AuInSe2 (R-3m)

This crystal was derived from AgInSe2 (R-3m) by replacing Ag by Au.

Our DFT code relaxed the cell in PBEsol, with our DFT code's soft PAW datasets, plane waves to 420 eV, Gaussian smearing of 0.1 eV. A copy was also relaxed with the hybrid HSE06 (our DFT code), the machine-learned potential SevenNet-l3i5 and r2SCAN (our DFT code).

Computing times, on virtual CPUs of a shared AMD EPYC server
Method | k-points | One run
PBEsol (our DFT code) | 11×11×11 | 37 s on 1 CPU
r2SCAN (our DFT code) | 11×11×11 | 30 s on 1 CPU
mBEEF (VASP) | 11×11×11 | not given
HISS (our DFT code) | 10×10×10 | 44 s on 8 CPUs
HSE06 (our DFT code) | 10×10×10 | 54 s on 8 CPUs
RPA@r2SCAN (VASP) | n/a | not given
SevenNet-l3i5 | n/a | under 1 s on 1 CPU
One run is the wall time to compute the 4-atom cell from scratch, at fixed geometry with those k-points, plus any analysis of its bands, orbitals and charges, which differs between methods. The RPA's time for a cell covers about twenty starts of its program, on the primitive cell and several k-meshes, which count as one run.

A machine-learned potential finds that this structure, once disturbed, distorts and gains at least 125 meV per atom. PBEsol: This metal's shear constants change too much with the k-mesh or smearing to give. The Fermi velocity is from interpolated bands, which at times puts it 10 to 20% too low. HSE06 tends to make a metal's bands too wide and its moments too large, so a GGA is often nearer to measurement. The density of states is a broadened average over interpolated bands, and can be 20% or more from the value at the Fermi level itself.

The crystal is trigonal, R-3m (No. 166, hexagonal axes), with a = 3.961 Å, c = 19.041 Å. Its sites are Se 6c (0, 0, 0.2543); Au 3a (0, 0, 0); In 3b (0, 0, 1/2).

Property | Method and value
Formation energy (eV/atom) | PBEsol gives −0.218, HSE06 gives −0.230, SevenNet-l3i5 gives −0.172, r2SCAN gives −0.284
Volume per atom (Å³) | PBEsol gives 21.56, HSE06 gives 22.14, SevenNet-l3i5 gives 22.88, r2SCAN gives 22.19
Density of states at E_F (states/eV per atom) | PBEsol gives 0.51, HSE06 gives 0.31, r2SCAN gives 0.42
Mean Fermi velocity (10⁵ m/s) | PBEsol gives 6.4, HSE06 gives 5.7, r2SCAN gives 5.6

It has no band gap in PBEsol, and the states at the Fermi level are mainly Se p and Au d. It has none in HISS or HSE06 either.

At 0 K, SevenNet-l3i5 finds it unstable, with imaginary vibration at the zone centre (down to 49i cm⁻¹). The RPA's numerical error is about 5 meV per atom in a crystal with a clear gap and 15 in one without, or at times three times that, so it doesn't resolve smaller differences. In RPA@r2SCAN (VASP), at the PBEsol geometry and so with some strain energy, this crystal's formation energy from the elements is −0.225 eV/atom.